Relaxed structures: ZrCu2Al

Films of ZrCu2Al with (110) faces were cut to different thicknesses. Each has the bulk's composition, and bare surfaces. The in-plane lattice was held at the bulk's, and all atoms relaxed.

The (110) surface of ZrCu2Al (Fm-3m), 4.4 Å film, relaxed in PBEsol (Quantum ESPRESSO):
8
Lattice="4.3613 0 0 0 6.1679 0 0 0 15.1834" pbc="T T F"
Cu 0 1.42 6.234
Cu 0 4.748 6.234
Al 2.181 3.084 6.42
Zr 2.181 0 6.956
Zr 0 3.084 8.228
Al 0 0 8.763
Cu 2.181 1.664 8.949
Cu 2.181 4.504 8.949

The (110) surface of ZrCu2Al (Fm-3m), 6.6 Å film, relaxed in PBEsol (Quantum ESPRESSO):
12
Lattice="4.3613 0 0 0 6.1679 0 0 0 17.3668" pbc="T T F"
Zr 2.181 0 6.489
Cu 0 1.563 6.529
Cu 0 4.605 6.529
Al 2.181 3.084 6.562
Al 0 0 8.683
Cu 2.181 1.467 8.683
Zr 0 3.084 8.683
Cu 2.181 4.701 8.683
Cu 0 1.563 10.837
Al 2.181 3.084 10.805
Cu 0 4.605 10.837
Zr 2.181 0 10.878

The (110) surface of ZrCu2Al (Fm-3m), 8.7 Å film, relaxed in PBEsol (Quantum ESPRESSO):
16
Lattice="4.3613 0 0 0 6.1679 0 0 0 19.5502" pbc="T T F"
Zr 2.181 0 6.464
Al 2.181 3.084 6.484
Cu 0 1.578 6.56
Cu 0 4.59 6.56
Cu 2.181 1.524 8.598
Cu 2.181 4.644 8.598
Al 0 0 8.657
Zr 0 3.084 8.758
Zr 2.181 0 10.793
Al 2.181 3.084 10.893
Cu 0 1.56 10.952
Cu 0 4.608 10.952
Cu 2.181 1.506 12.99
Cu 2.181 4.662 12.99
Al 0 0 13.066
Zr 0 3.084 13.087
